Relaxed structures: Hf2Zr2TiSe10

One point defect at a time was put into Hf2Zr2TiSe10: Se vacancy (site 10 of 10); Ti-on-Hf antisite (site 1 of 2); Zr-on-Hf antisite (site 1 of 2). The perfect cell has 45 atoms. Its lattice was held, and the atoms relaxed.

Hf2Zr2TiSe10 (P3m1), relaxed in r2SCAN+D3(BJ)-ATM:
{"group": "P3m1", "cell": {"a": 3.734, "c": 30.933}, "sites": [["Hf", "1a", 0, 0, 0.2009], ["Hf", "1a", 0, 0, 0.4034], ["Se", "1b", "1/3", "2/3", 0.1503], ["Se", "1b", "1/3", "2/3", 0.3528], ["Se", "1b", "1/3", "2/3", 0.5537], ["Se", "1b", "1/3", "2/3", 0.7453], ["Se", "1b", "1/3", "2/3", 0.9473], ["Se", "1c", "2/3", "1/3", 0.0501], ["Se", "1c", "2/3", "1/3", 0.2515], ["Se", "1c", "2/3", "1/3", 0.454], ["Se", "1c", "2/3", "1/3", 0.6468], ["Se", "1c", "2/3", "1/3", 0.8482], ["Ti", "1a", 0, 0, 0.6002], ["Zr", "1a", 0, 0, 0.7967], ["Zr", "1a", 0, 0, 0.9987]]}

A neutral Se vacancy (site 10 of 10) in Hf2Zr2TiSe10 (P3m1), 45-atom cell, relaxed in r2SCAN+D3(BJ):
{"group": "P31m", "cell": {"a": 6.459, "c": 30.743}, "sites": [["Hf", "3c", 0, 0.3337, 0.4033], ["Hf", "3c", 0, 0.3841, 0.2037], ["Se", "1a", 0, 0, 0.3523], ["Se", "1a", 0, 0, 0.5531], ["Se", "1a", 0, 0, 0.745], ["Se", "1a", 0, 0, 0.9471], ["Se", "2b", "1/3", "2/3", 0.1482], ["Se", "2b", "1/3", "2/3", 0.3519], ["Se", "2b", "1/3", "2/3", 0.5531], ["Se", "2b", "1/3", "2/3", 0.745], ["Se", "2b", "1/3", "2/3", 0.9471], ["Se", "3c", 0, 0.6667, 0.6469], ["Se", "3c", 0, 0.6667, 0.8486], ["Se", "3c", 0, 0.6668, 0.454], ["Se", "3c", 0, 0.6672, 0.0509], ["Se", "3c", 0, 0.6974, 0.2514], ["Ti", "3c", 0, 0.3333, 0.6002], ["Zr", "3c", 0, 0.3333, 0.7967], ["Zr", "3c", 0, 0.3335, 0.9987]]}

A neutral Se vacancy (site 10 of 10) in Hf2Zr2TiSe10 (P3m1), 45-atom cell, relaxed in rVV10:
{"group": "P31m", "cell": {"a": 6.53, "c": 30.744}, "sites": [["Hf", "3c", 0, 0.3339, 0.4031], ["Hf", "3c", 0, 0.3836, 0.2034], ["Se", "1a", 0, 0, 0.3511], ["Se", "1a", 0, 0, 0.552], ["Se", "1a", 0, 0, 0.7442], ["Se", "1a", 0, 0, 0.9464], ["Se", "2b", "1/3", "2/3", 0.1469], ["Se", "2b", "1/3", "2/3", 0.3506], ["Se", "2b", "1/3", "2/3", 0.552], ["Se", "2b", "1/3", "2/3", 0.7442], ["Se", "2b", "1/3", "2/3", 0.9464], ["Se", "3c", 0, 0.6667, 0.6478], ["Se", "3c", 0, 0.6667, 0.8497], ["Se", "3c", 0, 0.6668, 0.4548], ["Se", "3c", 0, 0.6675, 0.052], ["Se", "3c", 0, 0.6964, 0.2523], ["Ti", "3c", 0, 0.3333, 0.6], ["Zr", "3c", 0, "1/3", 0.7968], ["Zr", "3c", 0, 0.3335, 0.9989]]}

A neutral Ti-on-Hf antisite (site 1 of 2) in Hf2Zr2TiSe10 (P3m1), 45-atom cell, relaxed in r2SCAN+D3(BJ):
{"group": "P31m", "cell": {"a": 6.459, "c": 30.743}, "sites": [["Hf", "1a", 0, 0, 0.2021], ["Hf", "2b", "1/3", "2/3", 0.2021], ["Hf", "2b", "1/3", "2/3", 0.4033], ["Se", "3c", 0, 0.3238, 0.4531], ["Se", "3c", 0, 0.3333, 0.6459], ["Se", "3c", 0, 0.3333, 0.0509], ["Se", "3c", 0, 0.3333, 0.8481], ["Se", "3c", 0, 0.3335, 0.2531], ["Se", "3c", 0, 0.6665, 0.5522], ["Se", "3c", 0, 0.6667, 0.9473], ["Se", "3c", 0, 0.6667, 0.7445], ["Se", "3c", 0, 0.6668, 0.1511], ["Se", "3c", 0, 0.6766, 0.3539], ["Ti", "1a", 0, 0, 0.4038], ["Ti", "1a", 0, 0, 0.599], ["Ti", "2b", "1/3", "2/3", 0.5991], ["Zr", "1a", 0, 0, 0.7963], ["Zr", "1a", 0, 0, 0.9991], ["Zr", "2b", "1/3", "2/3", 0.7963], ["Zr", "2b", "1/3", "2/3", 0.9991]]}

A neutral Ti-on-Hf antisite (site 1 of 2) in Hf2Zr2TiSe10 (P3m1), 45-atom cell, relaxed in rVV10:
{"group": "P31m", "cell": {"a": 6.53, "c": 30.744}, "sites": [["Hf", "1a", 0, 0, 0.2021], ["Hf", "2b", "1/3", "2/3", 0.2021], ["Hf", "2b", "1/3", "2/3", 0.4031], ["Se", "3c", 0, 0.3241, 0.4541], ["Se", "3c", 0, 0.3333, 0.6468], ["Se", "3c", 0, 0.3333, 0.0519], ["Se", "3c", 0, 0.3333, 0.849], ["Se", "3c", 0, 0.3335, 0.2541], ["Se", "3c", 0, 0.6666, 0.5511], ["Se", "3c", 0, 0.6667, 0.9464], ["Se", "3c", 0, 0.6667, 0.7435], ["Se", "3c", 0, 0.6667, 0.1501], ["Se", "3c", 0, 0.6769, 0.3528], ["Ti", "1a", 0, 0, 0.4043], ["Ti", "1a", 0, 0, 0.599], ["Ti", "2b", "1/3", "2/3", 0.599], ["Zr", "1a", 0, 0, 0.7963], ["Zr", "1a", 0, 0, 0.9991], ["Zr", "2b", "1/3", "2/3", 0.7963], ["Zr", "2b", "1/3", "2/3", 0.9991]]}

A neutral Zr-on-Hf antisite (site 1 of 2) in Hf2Zr2TiSe10 (P3m1), 45-atom cell, relaxed in r2SCAN+D3(BJ):
{"group": "P31m", "cell": {"a": 6.459, "c": 30.743}, "sites": [["Hf", "1a", 0, 0, 0.201], ["Hf", "2b", "1/3", "2/3", 0.201], ["Hf", "2b", "1/3", "2/3", 0.4033], ["Se", "3c", 0, 0.3333, 0.647], ["Se", "3c", 0, 0.3333, 0.252], ["Se", "3c", 0, "1/3", 0.0506], ["Se", "3c", 0, 0.3333, 0.8485], ["Se", "3c", 0, 0.336, 0.4546], ["Se", "3c", 0, 0.664, 0.3521], ["Se", "3c", 0, 0.6666, 0.5533], ["Se", "3c", 0, 0.6666, 0.1501], ["Se", "3c", 0, 0.6667, 0.947], ["Se", "3c", 0, 0.6667, 0.7449], ["Ti", "1a", 0, 0, 0.6001], ["Ti", "2b", "1/3", "2/3", 0.6002], ["Zr", "1a", 0, 0, 0.4034], ["Zr", "1a", 0, 0, 0.7967], ["Zr", "1a", 0, 0, 0.9988], ["Zr", "2b", "1/3", "2/3", 0.7967], ["Zr", "2b", "1/3", "2/3", 0.9988]]}

A neutral Zr-on-Hf antisite (site 1 of 2) in Hf2Zr2TiSe10 (P3m1), 45-atom cell, relaxed in rVV10:
{"group": "P31m", "cell": {"a": 6.53, "c": 30.744}, "sites": [["Hf", "1a", 0, 0, 0.2011], ["Hf", "2b", "1/3", "2/3", 0.2011], ["Hf", "2b", "1/3", "2/3", 0.4032], ["Se", "3c", 0, 0.3333, 0.6479], ["Se", "3c", 0, 0.3333, 0.2531], ["Se", "3c", 0, 0.3333, 0.0516], ["Se", "3c", 0, 0.3333, 0.8495], ["Se", "3c", 0, 0.3357, 0.4555], ["Se", "3c", 0, 0.6645, 0.351], ["Se", "3c", 0, 0.6666, 0.5522], ["Se", "3c", 0, 0.6666, 0.1491], ["Se", "3c", 0, "2/3", 0.9461], ["Se", "3c", 0, 0.6667, 0.744], ["Ti", "1a", 0, 0, 0.5999], ["Ti", "2b", "1/3", "2/3", 0.6001], ["Zr", "1a", 0, 0, 0.4033], ["Zr", "1a", 0, 0, 0.7967], ["Zr", "1a", 0, 0, 0.9988], ["Zr", "2b", "1/3", "2/3", 0.7967], ["Zr", "2b", "1/3", "2/3", 0.9988]]}

A neutral Zr-on-Hf antisite (site 1 of 2) in Hf2Zr2TiSe10 (P3m1), 45-atom cell, relaxed in r2SCAN+D3(BJ)-ATM:
{"group": "P31m", "cell": {"a": 6.468, "c": 30.933}, "sites": [["Hf", "1a", 0, 0, 0.201], ["Hf", "2b", "1/3", "2/3", 0.201], ["Hf", "2b", "1/3", "2/3", 0.4033], ["Se", "3c", 0, 0.3333, 0.6467], ["Se", "3c", 0, 0.3333, 0.2516], ["Se", "3c", 0, "1/3", 0.0502], ["Se", "3c", 0, 0.3333, 0.8482], ["Se", "3c", 0, 0.336, 0.4542], ["Se", "3c", 0, 0.664, 0.3524], ["Se", "3c", 0, 0.6666, 0.5536], ["Se", "3c", 0, 0.6666, 0.1504], ["Se", "3c", 0, 0.6667, 0.9474], ["Se", "3c", 0, 0.6667, 0.7453], ["Ti", "1a", 0, 0, 0.6], ["Ti", "2b", "1/3", "2/3", 0.6002], ["Zr", "1a", 0, 0, 0.4033], ["Zr", "1a", 0, 0, 0.7967], ["Zr", "1a", 0, 0, 0.9988], ["Zr", "2b", "1/3", "2/3", 0.7967], ["Zr", "2b", "1/3", "2/3", 0.9988]]}
